Crystal record: Cd4SnGe3As8 (C2)

This crystal was modelled from CdSnAs2 (I-42d) by replacing 75% of the Sn by Ge in an ordered pattern.

How was it computed?
The geometry is from r2SCAN (VASP, 500 eV cutoff) under symmetry constraints. Single-point runs followed with the hybrid HSE06 (VASP). Values from PBEsol (GPAW) follow a separate relaxation.

Computing times, on virtual CPUs of a shared Intel Xeon server
Method | k-points | One run
r2SCAN (VASP) | 4×4×3 | not given
r2SCAN (GPAW) | 4×4×3 | 6.7 min on 6 CPUs
PBEsol (GPAW) | 4×4×3 | 3 min on 4 CPUs
MS2 (VASP) | 4×4×3 | not given
MS-PBEl (VASP) | 4×4×3 | not given
Hartree-Fock (VASP) | 2×2×2 | not given
HSE06 (VASP) | 2×2×2 | not given
One run is the wall time to compute the 16-atom cell from scratch, at fixed geometry with those k-points, plus any analysis of its bands, orbitals and charges, which differs between methods.

Where are the atoms?
The crystal is monoclinic (C2). Its primitive cell in extended XYZ format, in Å:
16
Lattice="-3.0137 3.0135 -5.74 3.0137 -3.0135 -5.74 -6.0348 -6.0343 0" pbc="T T T"
As -4.523 -4.692 -7.204
As -1.593 -1.619 -1.342
As -4.71 -1.503 -4.313
As 1.418 -1.428 -4.361
As -4.529 -4.36 -1.464
As -1.424 -1.398 -7.082
As -7.356 -4.535 -4.313
As -1.422 -4.603 -4.361
Cd -6.033 -3.019 -8.586
Cd -3.016 -0.002 -2.887
Cd -9.018 -3.01 -5.738
Cd -3.048 -3.028 -5.738
Ge -6.033 -3.019 -2.885
Ge -5.99 -6.012 -5.743
Ge -0.049 -6.053 -5.743
Sn -3.016 -0.002 -8.602

What does the calculation predict?
Band gap (eV): r2SCAN gives 0.00, HSE06 gives 0.36, PBEsol gives 0.00
Formation energy (eV/atom): r2SCAN gives −0.159, PBEsol gives −0.058
Volume per atom (Å³): r2SCAN gives 26.10, PBEsol gives 25.70

It has no band gap in r2SCAN.

What is known of its stability?
At 0 K, the machine-learned potential PET-MAD-S 1.6 finds no imaginary vibration at the zone centre. Its r2SCAN energy of mixing from CdSnAs2 and CdGeAs2 in the I-42d structure is +5 meV/atom.